Crystal record: ZnCdTaN3 (Cm)

This crystal was built from Zn2TaN3 (Cmc21) by making a 1 + 1 superlattice of Zn and Cd (001) planes ({0001} on the underlying hexagonal axes).

Structure relaxed by r2SCAN in the program VASP. Also run on that structure: the hybrid HSE06 (VASP). Relaxed separately: PBEsol (VASP) and the machine-learned potential PET-OMAD-S.

Computing times, on virtual CPUs of a shared Intel Xeon server
Method | k-points | One run
r2SCAN (VASP) | 5×5×5 | not given
r2SCAN (GPAW) | 5×5×5 | 6.8 min on 8 CPUs
PBEsol (VASP) | 5×5×5 | not given
SCAN (VASP) | 5×5×5 | not given
MVS (VASP) | 5×5×5 | not given
DD-PBE0 (VASP) | 3×3×3 | not given
HSE06 (VASP) | 3×3×3 | not given
PET-OMAD-S | n/a | under 1 s on 1 CPU
One run is the wall time to compute the 12-atom cell from scratch, at fixed geometry with those k-points, plus any analysis of its bands, orbitals and charges, which differs between methods. One run of DD-PBE0 (VASP) leaves out the run for its permittivity. Semilocal runs correct the energies, forces and stresses of HSE06 (VASP) for a coarse k-mesh, and a single run's time leaves them out.

The HSE06 k-mesh is coarse, which can put its gap about 0.05 eV off.

The crystal is monoclinic (Cm). Its primitive cell in extended XYZ format, in Å:
12
Lattice="-0.0057 -0.0097 5.6073 5.8738 -0.0109 -0.006 -2.8803 5.1191 -0.006" pbc="T T T"
N 1.091 1.863 0.888
N 1.947 3.322 3.65
N -0.861 1.694 3.324
N 3.752 3.399 0.792
N 1.898 0.076 3.324
N 1.132 4.935 0.792
Cd 4.857 1.666 5.566
Cd -0.92 5.052 5.566
Zn -1.881 3.421 2.803
Zn 3.904 0.03 2.803
Ta 1.013 1.729 2.849
Ta 1.996 3.406 0.065

Ta has 4 N at 1.90 to 2.02 Å; Zn has 4 N at 2.02 to 2.22 Å; Cd has 4 N at 2.21 to 2.30 Å.

Property | r2SCAN | HSE06 | PBEsol | PET-OMAD-S
Band gap (eV) | 1.96 | 2.72 | 1.57 | n/a
Formation energy (eV/atom) | −0.560 | n/a | −0.438 | −0.455
Volume per atom (Å³) | 14.04 | n/a | 13.80 | 13.75
Bulk modulus (GPa) | n/a | n/a | n/a | 135
Harmonic-mean electron mass (m_e) | 0.588 | 0.569 | 0.594 | n/a
Harmonic-mean hole mass (m_e) | 1.36 | 1.24 | 1.25 | n/a

In r2SCAN the gap is indirect.

At 0 K, PET-OMAD-S finds no imaginary vibration at the zone centre.